Relaxed structures: In2Ga4ScAlSe12

Biaxial strain was applied to In2Ga4ScAlSe12 in the (010) plane. Positive strain is tensile. Indices refer to the conventional cell of the ordered crystal (P1). The atoms and the rest of the lattice relaxed, so that the only stress is the imposed one.

In2Ga4ScAlSe12 (P1), -1.5% biaxial strain in the (010) plane, relaxed in PBEsol:
20
Lattice="-7.67 -0.0003 0.0013 -1.9098 1.9384 -8.1946 -3.8392 -7.4353 0.0066" pbc="T T T"
Se -11.489 -3.241 -8.153
Se -7.672 -3.185 -8.16
In -5.719 -0.057 -6.819
In -9.623 -0.063 -6.75
Ga -11.493 -4.011 -5.715
Ga -7.672 -3.982 -5.742
Se -5.743 -2.182 -5.368
Se -9.586 -2.176 -5.262
Se -9.566 -5.501 -5.129
Se -5.766 -5.469 -5.094
Se -7.757 -0.078 -2.938
Se -3.742 -0.096 -2.927
Se -7.725 -3.625 -2.786
Se -3.777 -3.627 -2.783
Al -1.908 -1.896 -2.593
Sc -5.757 -1.816 -2.624
Ga -7.666 -5.665 -1.395
Ga -3.841 -5.661 -1.384
Se -1.904 -1.303 -0.17
Se -5.783 -1.341 -0.077

In2Ga4ScAlSe12 (P1), -0.75% biaxial strain in the (010) plane, relaxed in PBEsol:
20
Lattice="-7.7284 -0.0003 -0.0001 -1.9259 1.9501 -8.0956 -3.8684 -7.492 0.0035" pbc="T T T"
Se -11.576 -3.292 -8.062
Se -7.733 -3.233 -8.068
In -9.703 -0.045 -6.658
In -5.761 -0.046 -6.727
Ga -11.582 -4.046 -5.591
Ga -7.733 -4.014 -5.619
Se -5.788 -2.206 -5.334
Se -9.662 -2.193 -5.222
Se -9.639 -5.541 -5.049
Se -5.813 -5.507 -5.011
Se -7.813 -0.087 -2.921
Se -3.773 -0.108 -2.91
Se -7.779 -3.641 -2.764
Se -3.81 -3.644 -2.759
Al -9.65 -1.905 -2.596
Sc -5.801 -1.815 -2.612
Ga -7.723 -5.714 -1.394
Ga -3.87 -5.709 -1.38
Se -1.92 -1.316 -0.175
Se -5.827 -1.358 -0.07

In2Ga4ScAlSe12 (P1), +0.75% biaxial strain in the (010) plane, relaxed in PBEsol:
20
Lattice="-7.8452 -0.0003 -0.0001 -1.955 1.972 -7.9144 -3.9269 -7.6052 -0.0035" pbc="T T T"
Se -11.749 -3.384 -7.903
Se -7.853 -3.324 -7.906
In -9.853 -0.019 -6.479
In -5.846 -0.031 -6.55
Ga -11.754 -4.119 -5.402
Ga -7.851 -4.084 -5.419
Se -5.873 -2.258 -5.271
Se -9.81 -2.232 -5.148
Se -9.785 -5.612 -4.908
Se -5.899 -5.574 -4.868
Se -7.926 -0.11 -2.885
Se -3.834 -0.132 -2.879
Se -7.892 -3.673 -2.705
Se -3.872 -3.678 -2.698
Al -9.795 -1.923 -2.582
Sc -5.889 -1.821 -2.59
Ga -7.838 -5.819 -1.395
Ga -3.931 -5.81 -1.377
Se -1.951 -1.338 -0.166
Se -5.914 -1.393 -0.051

In2Ga4ScAlSe12 (P1), +1.5% biaxial strain in the (010) plane, relaxed in PBEsol:
20
Lattice="-7.9036 -0.0003 0 -1.9694 1.9822 -7.8283 -3.9561 -7.6618 -0.0078" pbc="T T T"
Se -11.836 -3.427 -7.83
Se -7.912 -3.368 -7.832
In -5.89 -0.025 -6.462
In -9.926 -0.01 -6.39
Ga -11.841 -4.157 -5.326
Ga -7.911 -4.119 -5.337
Se -5.916 -2.284 -5.241
Se -9.884 -2.253 -5.112
Se -9.858 -5.646 -4.845
Se -5.943 -5.604 -4.804
Se -7.982 -0.122 -2.868
Se -3.865 -0.146 -2.864
Se -7.949 -3.691 -2.671
Se -3.902 -3.697 -2.664
Al -9.867 -1.934 -2.569
Sc -5.932 -1.829 -2.577
Ga -7.896 -5.874 -1.396
Ga -3.961 -5.862 -1.377
Se -1.966 -1.348 -0.157
Se -5.958 -1.405 -0.039

In2Ga4ScAlSe12 (P1), +1.5% biaxial strain in the (010) plane, other dimensions held, relaxed in PBEsol:
20
Lattice="-7.9036 -0.0003 -0.0002 -1.9696 1.9901 -8.002 -3.9561 -7.6618 -0.0003" pbc="T T T"
Se -11.839 -3.418 -8
Se -7.91 -3.357 -7.998
In -5.888 -0.025 -6.619
In -9.925 -0.013 -6.549
Ga -11.845 -4.126 -5.464
Ga -7.909 -4.095 -5.477
Se -5.916 -2.26 -5.315
Se -9.884 -2.234 -5.192
Se -9.861 -5.632 -4.996
Se -5.943 -5.598 -4.951
Se -7.986 -0.118 -2.881
Se -3.862 -0.139 -2.873
Se -7.95 -3.7 -2.747
Se -3.902 -3.705 -2.74
Al -9.869 -1.939 -2.604
Sc -5.932 -1.827 -2.612
Ga -7.895 -5.85 -1.405
Ga -3.962 -5.841 -1.391
Se -1.964 -1.384 -0.16
Se -5.956 -1.458 -0.051
